Relaxed structures from a DFT study of Y on Al's site in AlF3 (R-3c)

They can include metastable forms and reference structures, such as a clean host or a free molecule. Learned potentials proposed many of the starting structures, and made any amorphous part.

A periodic cell (Al15F48Y), relaxed in r2SCAN:
64
Lattice="-4.884 -8.4593 0 -9.768 0 0 -4.884 -2.8198 -8.323" pbc="T T T"
F -14.256 -9.885 -7.266
F -11.154 -8.159 -7.329
F -16.081 -8.086 -7.266
F -13.613 -7.404 -7.267
F -6.888 -5.583 -7.332
F -11.248 -3.177 -7.325
F -8.744 -7.269 -7.223
F -11.688 -5.707 -7.226
F -8.86 -3.941 -7.23
F -9.07 -9.685 -7.13
F -13.616 -4.219 -7.131
F -6.611 -3.014 -7.134
Al -14.649 -8.459 -6.245
Al -9.747 -8.376 -6.186
Al -12.145 -4.286 -6.186
Al -7.403 -4.256 -6.188
F -5.866 -4.566 -5.256
F -12.645 -2.8 -5.254
F -15.688 -9.496 -5.212
F -10.78 -9.548 -5.245
F -13.23 -8.84 -5.213
F -15.029 -7.04 -5.213
F -10.285 -7.006 -5.195
F -8.322 -5.406 -5.197
F -10.69 -4.506 -5.195
F -8.359 -8.686 -5.058
F -13.104 -5.331 -5.054
F -7.825 -2.899 -5.059
Al -14.649 -5.639 -4.163
Al -9.766 -5.64 -4.163
Al -12.208 -1.41 -4.163
Al -7.324 -1.41 -4.162
F -11.707 -8.38 -3.266
F -6.428 -5.948 -3.273
F -11.173 -2.593 -3.266
F -6.886 -8.48 -3.071
F -8.842 -6.774 -3.13
F -13.665 -6.713 -3.07
F -11.21 -5.873 -3.128
F -9.247 -4.273 -3.13
F -4.503 -4.239 -3.113
F -6.302 -2.44 -3.111
F -3.844 -1.783 -3.114
F -8.752 -1.73 -3.079
Al -12.129 -7.023 -2.136
Al -7.386 -6.993 -2.14
Al -9.785 -2.903 -2.139
Al -4.882 -2.82 -2.081
F -12.921 -8.264 -1.191
F -5.914 -7.059 -1.197
F -10.462 -1.596 -1.193
F -10.671 -7.338 -1.096
F -7.842 -5.572 -1.1
F -10.788 -4.012 -1.103
F -5.918 -3.875 -1.058
F -3.451 -3.193 -1.06
F -5.275 -1.393 -1.06
F -8.282 -8.102 -1.001
F -12.645 -5.697 -0.993
F -8.377 -3.121 -0.996
Al -12.208 -4.23 -0.001
Al -7.324 -4.23 -0.001
Y -9.766 0 -0.002
Al -4.881 0 -0.002

A periodic cell (Al37F114Y), relaxed in r2SCAN:
152
Lattice="0 0 -12.4844 7.326 9.8692 4.1615 12.21 -1.4099 -4.1615" pbc="T T T"
F 12.879 0.182 -15.436
Al 12.229 1.507 -14.486
F 6.337 0.321 -13.508
F 11.187 0.353 -13.528
F 8.758 1.044 -13.528
F 11.732 2.875 -13.488
F 13.629 1.182 -13.382
Al 4.878 0.009 -12.485
Al 9.757 -0.004 -12.467
Al 12.21 4.267 -12.458
F 3.423 -0.366 -11.461
F 8.33 3.132 -11.456
F 5.89 3.884 -11.456
F 10.787 -1.051 -11.437
F 8.328 -0.309 -11.4
F 5.28 1.406 -11.429
F 10.191 1.42 -11.449
F 3.436 3.165 -11.44
F 13.227 3.178 -11.441
F 10.77 3.928 -11.431
F 15.668 3.904 -11.439
F 12.642 5.666 -11.433
F 15.563 7.335 -11.389
F 17.823 8.243 -11.276
Al 4.865 2.83 -10.406
Al 9.767 2.831 -10.409
Al 14.661 2.826 -10.397
Al 12.21 7.072 -10.401
Al 17 7.018 -10.325
F 2.038 0.004 -9.366
F 6.868 0.012 -9.376
F 11.809 0.002 -9.37
F 3.852 1.762 -9.366
F 8.746 1.765 -9.366
F 13.652 1.754 -9.357
F 6.298 2.502 -9.374
F 11.223 2.502 -9.407
F 9.336 4.242 -9.368
F 14.203 4.221 -9.351
F 6.313 5.867 -9.419
F 11.184 6 -9.378
F 13.634 6.71 -9.351
F 11.785 8.476 -9.366
F 4.435 4.221 -9.347
F 16.064 5.903 -9.327
F 8.721 6.721 -9.347
F 16.582 8.392 -9.221
Al 2.444 1.422 -8.305
Al 7.294 1.428 -8.349
Al 12.2 1.418 -8.339
Al 4.895 5.641 -8.323
Al 9.773 5.649 -8.323
Al 14.619 5.621 -8.297
F 10.675 1.115 -7.424
F 3.46 0.333 -7.287
F 8.26 0.318 -7.318
F 13.225 0.357 -7.279
F 1.021 1.053 -7.276
F 5.873 1.089 -7.295
F 7.744 2.826 -7.294
F 12.609 2.807 -7.278
F 10.772 4.542 -7.299
F 15.633 4.543 -7.27
F 5.904 4.594 -7.269
F 8.349 5.311 -7.28
F 13.192 5.295 -7.272
F 15.054 7.046 -7.279
F 5.297 7.088 -7.299
F 13.205 8.797 -7.278
F 2.895 2.811 -7.238
F 10.286 6.991 -7.228
F 8.37 8.494 -7.114
Al 9.694 0.065 -6.321
Al 0 0 -6.242
Al 4.894 -0.004 -6.247
Al 7.345 4.241 -6.245
Al 12.191 4.218 -6.239
Al 9.842 8.394 -6.164
Al 14.642 8.464 -6.237
F 11.166 -0.034 -5.371
F 9.25 1.468 -5.256
F 6.331 -0.337 -5.207
F 4.482 1.414 -5.206
F 14.239 1.372 -5.185
F 11.186 3.148 -5.204
F 6.344 3.164 -5.212
F 3.903 3.916 -5.214
F 8.764 3.917 -5.186
F 13.632 3.865 -5.215
F 11.792 5.633 -5.19
F 16.641 5.648 -5.246
F 6.926 5.652 -5.206
F 13.663 7.371 -5.189
F 18.514 7.406 -5.208
F 6.311 8.102 -5.206
F 11.276 8.141 -5.166
F 16.076 8.126 -5.197
F 8.861 7.345 -5.06
Al 4.917 2.839 -4.188
Al 9.763 2.81 -4.162
Al 14.641 2.819 -4.161
Al 17.092 7.037 -4.179
Al 7.336 7.042 -4.145
Al 12.242 7.031 -4.135
F 2.954 0.067 -3.264
F 3.472 2.555 -3.157
F 7.751 -0.017 -3.118
F 5.902 1.75 -3.133
F 10.816 1.738 -3.138
F 8.353 2.459 -3.106
F 13.223 2.592 -3.066
F 5.333 4.239 -3.133
F 10.199 4.217 -3.116
F 15.1 4.238 -3.137
F 8.313 5.957 -3.078
F 13.238 5.958 -3.111
F 5.884 6.706 -3.127
F 10.79 6.694 -3.118
F 15.684 6.697 -3.118
F 12.668 8.448 -3.108
F 7.726 8.457 -3.115
F 17.497 8.455 -3.118
Al 2.535 1.441 -2.159
Al 7.326 1.387 -2.083
Al 4.875 5.633 -2.087
Al 9.769 5.628 -2.075
Al 14.671 5.629 -2.078
F 1.713 0.216 -1.208
F 3.972 1.124 -1.095
F 6.894 2.793 -1.051
F 8.766 4.532 -1.053
F 14.256 7.054 -1.055
F 11.208 8.768 -1.084
F 3.868 4.555 -1.045
F 13.646 4.576 -1.028
F 6.308 5.282 -1.044
F 11.206 5.327 -1.028
F 16.1 5.294 -1.044
F 9.345 7.039 -1.036
F 16.113 8.826 -1.023
F 8.749 9.51 -1.047
Y 0.001 -0.001 -0.002
Al 7.326 4.193 -0.026
Al 9.779 8.464 -0.017
Al 14.658 8.451 0
F 5.907 7.278 0.898
F 7.804 5.585 1.004
F 10.778 7.415 1.043
F 8.349 8.107 1.043
F 13.199 8.138 1.024
Al 7.307 6.953 2.002
F 6.657 8.277 2.953

A periodic cell (Al15F48Y), relaxed in HSE06:
64
Lattice="-4.884 -8.4593 0 -9.768 0 0 -4.884 -2.8198 -8.323" pbc="T T T"
F -14.268 -9.886 -7.266
F -11.148 -8.152 -7.334
F -16.075 -8.076 -7.266
F -13.606 -7.418 -7.268
F -6.899 -5.58 -7.335
F -11.251 -3.189 -7.336
F -8.74 -7.282 -7.225
F -11.702 -5.709 -7.225
F -8.857 -3.93 -7.226
F -9.092 -9.693 -7.133
F -13.614 -4.197 -7.133
F -6.594 -3.028 -7.134
Al -14.649 -8.46 -6.245
Al -9.747 -8.379 -6.187
Al -12.147 -4.285 -6.188
Al -7.402 -4.254 -6.188
F -10.793 -9.544 -5.256
F -5.869 -4.578 -5.259
F -12.633 -2.796 -5.259
F -15.695 -9.483 -5.21
F -13.238 -8.855 -5.214
F -15.01 -7.041 -5.213
F -10.276 -7.008 -5.197
F -8.325 -5.396 -5.196
F -10.696 -4.514 -5.196
F -8.366 -8.698 -5.058
F -13.114 -5.32 -5.057
F -7.814 -2.899 -5.058
Al -14.65 -5.639 -4.163
Al -9.766 -5.64 -4.163
Al -12.208 -1.41 -4.163
Al -7.324 -1.41 -4.162
F -11.718 -8.381 -3.266
F -6.418 -5.959 -3.269
F -11.165 -2.581 -3.267
F -6.898 -8.484 -3.067
F -8.835 -6.765 -3.129
F -13.662 -6.701 -3.067
F -11.206 -5.883 -3.129
F -9.256 -4.272 -3.129
F -4.522 -4.238 -3.113
F -6.294 -2.425 -3.111
F -3.837 -1.796 -3.115
F -8.739 -1.735 -3.068
Al -12.129 -7.024 -2.138
Al -7.384 -6.994 -2.138
Al -9.784 -2.901 -2.138
Al -4.882 -2.819 -2.08
F -12.938 -8.25 -1.191
F -5.917 -7.082 -1.193
F -10.44 -1.587 -1.191
F -10.674 -7.349 -1.099
F -7.83 -5.571 -1.1
F -10.792 -3.998 -1.1
F -5.926 -3.861 -1.058
F -3.457 -3.203 -1.059
F -5.263 -1.393 -1.059
F -8.28 -8.09 -0.989
F -12.632 -5.699 -0.99
F -8.384 -3.128 -0.991
Al -12.208 -4.23 -0.001
Al -7.324 -4.23 -0.001
Al -4.882 0 -0.001
Y 0.001 0.001 0

A periodic cell (Al15F48Y), relaxed in DD-RSH-CAM:
64
Lattice="-4.884 -8.4593 0 -9.768 0 0 -4.884 -2.8198 -8.323" pbc="T T T"
Y -4.884 -2.818 -8.32
F -11.076 -8.069 -7.363
F -7.008 -5.56 -7.363
F -11.215 -3.292 -7.365
F -14.416 -9.885 -7.269
F -16.003 -7.952 -7.269
F -13.535 -7.543 -7.272
F -8.67 -7.366 -7.195
F -11.81 -5.728 -7.192
F -8.821 -3.827 -7.193
F -9.169 -9.7 -7.101
F -13.581 -4.127 -7.1
F -6.549 -3.093 -7.101
Al -14.65 -8.459 -6.245
Al -9.75 -8.376 -6.179
Al -12.143 -4.285 -6.179
Al -7.404 -4.258 -6.179
F -10.865 -9.452 -5.272
F -5.914 -4.686 -5.274
F -12.516 -2.779 -5.275
F -15.769 -9.356 -5.212
F -13.312 -8.981 -5.215
F -14.865 -7.039 -5.216
F -10.198 -7.004 -5.195
F -8.367 -5.332 -5.194
F -10.731 -4.582 -5.195
F -8.441 -8.783 -5.026
F -13.15 -5.212 -5.024
F -7.705 -2.921 -5.025
Al -14.65 -5.639 -4.163
Al -9.765 -5.64 -4.163
Al -12.208 -1.41 -4.163
Al -7.324 -1.41 -4.163
F -11.827 -8.358 -3.299
F -6.382 -6.067 -3.301
F -11.09 -2.496 -3.299
F -7.015 -8.5 -3.05
F -8.801 -6.697 -3.131
F -13.618 -6.593 -3.052
F -11.164 -5.947 -3.132
F -9.333 -4.275 -3.131
F -4.666 -4.24 -3.109
F -6.221 -2.298 -3.11
F -3.762 -1.923 -3.113
F -8.667 -1.826 -3.052
Al -12.126 -7.021 -2.147
Al -7.389 -6.994 -2.147
Al -9.782 -2.904 -2.147
Al -4.882 -2.82 -2.081
F -12.982 -8.185 -1.224
F -5.951 -7.152 -1.226
F -10.363 -1.58 -1.225
F -10.711 -7.453 -1.133
F -7.722 -5.551 -1.133
F -10.862 -3.914 -1.131
F -5.997 -3.736 -1.054
F -3.529 -3.328 -1.057
F -5.116 -1.394 -1.057
F -8.316 -7.988 -0.961
F -12.523 -5.719 -0.963
F -8.455 -3.21 -0.962
Al -12.208 -4.23 -0.001
Al -7.324 -4.23 -0.001
Al -4.881 0 -0.001

A periodic cell (Al15F48Y, charge +1, net moment 1 μB), relaxed in HSE06:
64
Lattice="-4.884 -8.4593 0 -9.768 0 0 -4.884 -2.8198 -8.323" pbc="T T T"
Al -14.646 -11.269 -8.309
Al -12.163 -7.044 -8.27
F -11.177 -8.21 -7.354
F -6.889 -5.577 -7.376
F -13.597 -7.413 -7.259
F -8.777 -7.301 -7.3
F -11.25 -3.183 -7.314
F -14.295 -9.874 -7.245
F -9.122 -9.742 -7.153
F -16.084 -8.065 -7.23
F -11.678 -5.713 -7.167
F -8.853 -3.92 -7.213
F -6.588 -3.054 -7.16
F -13.598 -4.128 -7.104
Al -14.642 -8.451 -6.223
Al -9.784 -8.383 -6.25
Al -12.125 -4.273 -6.166
Al -7.4 -4.268 -6.19
F -10.766 -9.553 -5.259
F -5.868 -4.594 -5.276
F -13.237 -8.879 -5.2
F -14.992 -7.037 -5.194
F -10.314 -7.014 -5.249
F -8.327 -5.432 -5.225
F -10.679 -4.482 -5.155
F -15.697 -9.466 -5.143
F -8.379 -8.599 -5.149
F -7.786 -2.915 -5.055
F -12.542 -2.774 -5.136
F -13.106 -5.285 -5.046
Al -7.423 -9.707 -4.224
Al -9.768 -5.69 -4.204
Al -4.878 -5.625 -4.156
Al -7.295 -1.422 -4.174
F -11.719 -8.391 -3.276
F -6.425 -5.93 -3.263
F -9.211 -4.317 -3.15
F -6.932 -8.442 -3.074
F -8.843 -6.783 -3.144
F -13.657 -6.678 -3.057
F -11.189 -5.893 -3.139
F -4.522 -4.209 -3.121
F -11.209 -2.535 -3.098
F -6.289 -2.421 -3.087
F -8.723 -1.815 -3.053
F -3.852 -1.733 -3.141
Al -12.123 -7.036 -2.15
Al -7.401 -6.935 -2.127
Al -9.575 -3.039 -2.072
Al -4.864 -2.807 -2.072
F -10.595 -1.651 -1.47
F -12.961 -8.27 -1.218
F -5.929 -7.064 -1.19
F -10.684 -7.37 -1.1
F -7.84 -5.486 -1.125
F -10.682 -4.013 -1.064
F -3.385 -3.204 -1.118
F -8.273 -8.034 -0.967
F -12.584 -5.699 -0.998
F -5.895 -3.842 -1.017
F -5.22 -1.392 -1.044
F -8.318 -3.023 -0.881
Y -9.793 -0.034 -0.057
Al -12.196 -4.244 -0.006

A periodic cell (Al15F48Y, charge +1, net moment 1 μB), relaxed in DD-RSH-CAM:
64
Lattice="-4.884 -8.4593 0 -9.768 0 0 -4.884 -2.8198 -8.323" pbc="T T T"
Al -14.643 -11.269 -8.313
Al -12.144 -7.056 -8.266
F -11.128 -8.152 -7.384
F -7.012 -5.566 -7.378
F -13.532 -7.542 -7.276
F -8.735 -7.361 -7.304
F -11.201 -3.304 -7.348
F -14.453 -9.875 -7.247
F -16.036 -7.949 -7.205
F -8.815 -3.808 -7.177
F -9.223 -9.746 -7.131
F -11.765 -5.754 -7.109
F -13.556 -4.089 -7.101
F -6.539 -3.112 -7.111
Al -9.805 -8.366 -6.269
Al -14.641 -8.451 -6.228
Al -12.128 -4.274 -6.172
Al -7.402 -4.266 -6.177
F -10.839 -9.443 -5.262
F -10.246 -6.977 -5.27
F -5.911 -4.705 -5.284
F -13.323 -9.019 -5.197
F -14.829 -7.04 -5.197
F -8.381 -5.338 -5.201
F -12.472 -2.719 -5.22
F -15.773 -9.347 -5.134
F -8.467 -8.604 -5.147
F -10.734 -4.508 -5.123
F -13.144 -5.163 -5.014
F -7.67 -2.935 -5.018
Al -7.495 -9.675 -4.296
Al -9.776 -5.671 -4.191
Al -4.875 -5.628 -4.155
Al -7.296 -1.422 -4.167
F -11.848 -8.372 -3.295
F -6.385 -6.065 -3.301
F -8.808 -6.71 -3.152
F -11.223 -2.632 -3.209
F -3.785 -1.861 -3.182
F -7.053 -8.501 -3.066
F -11.157 -5.961 -3.146
F -9.323 -4.294 -3.103
F -4.668 -4.216 -3.114
F -6.215 -2.291 -3.074
F -13.612 -6.573 -3.041
F -8.655 -1.918 -3.049
Al -12.125 -7.029 -2.145
Al -7.404 -6.945 -2.138
Al -4.856 -2.812 -2.072
Al -9.527 -3.02 -1.978
F -10.407 -1.635 -1.448
F -13.002 -8.184 -1.225
F -5.973 -7.147 -1.222
F -7.731 -5.462 -1.173
F -3.408 -3.301 -1.152
F -10.712 -7.477 -1.139
F -10.709 -3.954 -1.052
F -8.319 -7.932 -0.951
F -12.465 -5.699 -0.981
F -5.918 -3.731 -0.988
F -5.05 -1.395 -1.048
F -8.299 -3.089 -0.822
Y -9.797 -0.055 -0.067
Al -12.19 -4.238 -0.003
